Relaxed structures: Rh5B4

A uniaxial stress strained Rh5B4 along [11-20]. Positive strain is tensile. The atoms and the rest of the lattice relaxed, so that the only stress is the imposed one.

Rh5B4 (P63/mmc), -2% uniaxial strain along [11-20], relaxed in PBEsol (Quantum ESPRESSO):
{"group": "Cmcm", "cell": {"a": 3.247, "b": 5.756, "c": 20.378}, "sites": [["B", "8f", 0, 0.3303, 0.6964], ["B", "8f", 0, 0.3331, 0.5864], ["Rh", "4c", 0, 0.3357, 0.25], ["Rh", "8f", 0, 0.0025, 0.1472], ["Rh", "8f", 0, 0.3352, 0.047]]}

Rh5B4 (P63/mmc), -1% uniaxial strain along [11-20], relaxed in PBEsol (Quantum ESPRESSO):
{"group": "Cmcm", "cell": {"a": 3.28, "b": 5.747, "c": 20.233}, "sites": [["B", "8f", 0, 0.3318, 0.6964], ["B", "8f", 0, 0.3332, 0.5863], ["Rh", "4c", 0, 0.3345, 0.25], ["Rh", "8f", 0, 0.0014, 0.1473], ["Rh", "8f", 0, 0.3343, 0.047]]}

Rh5B4 (P63/mmc), +1% uniaxial strain along [11-20], relaxed in PBEsol (Quantum ESPRESSO):
{"group": "Cmcm", "cell": {"a": 3.347, "b": 5.732, "c": 19.954}, "sites": [["B", "8f", 0, 0.3336, 0.0859], ["B", "8f", 0, 0.335, 0.1963], ["Rh", "4c", 0, 0.3321, 0.75], ["Rh", "8f", 0, 0.0016, 0.1473], ["Rh", "8f", 0, 0.3323, 0.5471]]}

Rh5B4 (P63/mmc), +2% uniaxial strain along [11-20], relaxed in PBEsol (Quantum ESPRESSO):
{"group": "Cmcm", "cell": {"a": 3.38, "b": 5.725, "c": 19.82}, "sites": [["B", "8f", 0, 0.334, 0.0856], ["B", "8f", 0, 0.3368, 0.1963], ["Rh", "4c", 0, 0.3308, 0.75], ["Rh", "8f", 0, 0.0033, 0.1474], ["Rh", "8f", 0, 0.3312, 0.5471]]}

Rh5B4 (P63/mmc), +2% uniaxial strain along [11-20], other dimensions held, relaxed in PBEsol (Quantum ESPRESSO):
{"group": "Cmcm", "cell": {"a": 3.38, "b": 5.739, "c": 20.091}, "sites": [["B", "8f", 0, 0.3338, 0.0857], ["B", "8f", 0, 0.3364, 0.1963], ["Rh", "4c", 0, 0.3312, 0.75], ["Rh", "8f", 0, 0.003, 0.1475], ["Rh", "8f", 0, 0.3316, 0.5473]]}
